Crystal record: Al8P7Sb (Cm)

This crystal was modelled from In8P7Sb (Cm; itself made from InP by substitution) by replacing In by Al.

How was it computed?
VASP relaxed the cell in PBE, with PBE PAW potentials (Al, P, Sb), a 450 eV cutoff, Gaussian smearing of 0.02 eV. That geometry also served for SCAN (GPAW). A copy was also relaxed with the machine-learned potential PET-OMat-S.

Computing times, on virtual CPUs of a shared server
Method | k-points | One run
PBE (VASP) | 6×4×6 | not given
SCAN (GPAW) | 6×4×6 | 14 min on 8 CPUs
PET-OMat-S | n/a | under 1 s on 1 CPU
One run is the wall time to compute the 16-atom cell from scratch, at fixed geometry with those k-points, plus any analysis of its bands, orbitals and charges, which differs between methods.

The formation energy's elemental references include orthorhombic P.

Where are the atoms?
The crystal is monoclinic, Cm (No. 8), with a = 25.935 Å, b = 3.955 Å, c = 6.848 Å, β = 95.0°. Its sites are P 2a (0.4084, 0, 0.469), 2a (0.7853, 0, 0.589), 2a (0.5266, 0, 0.847), 2a (0.9038, 0, 0.969), 2a (0.2828, 0, 0.100), 2a (0.6564, 0, 0.221), 2a (0.0296, 0, 0.338); Al 2a (0.9961, 0, 0.999), 2a (0.3754, 0, 0.129), 2a (0.7503, 0, 0.249), 2a (0.1219, 0, 0.352), 2a (0.5010, 0, 0.499), 2a (0.8775, 0, 0.622), 2a (0.2589, 0, 0.754), 2a (0.6186, 0, 0.897); Sb 2a (0.1572, 0, 0.718).

What does the calculation predict?
Band gap (eV): PBE gives 0.55, SCAN gives 0.79
Formation energy (eV/atom): PBE gives −0.538, PET-OMat-S gives −0.537
Volume per atom (Å³): PBE gives 21.87, PET-OMat-S gives 21.86
Bulk modulus (GPa): PET-OMat-S gives 75

In PBE the gap is nearly direct; the valence edge is mainly Sb p; the conduction edge is mainly Al p and P s.

What is known of its stability?
At 0 K, PET-OMat-S finds no imaginary vibration in a supercell of 64 atoms.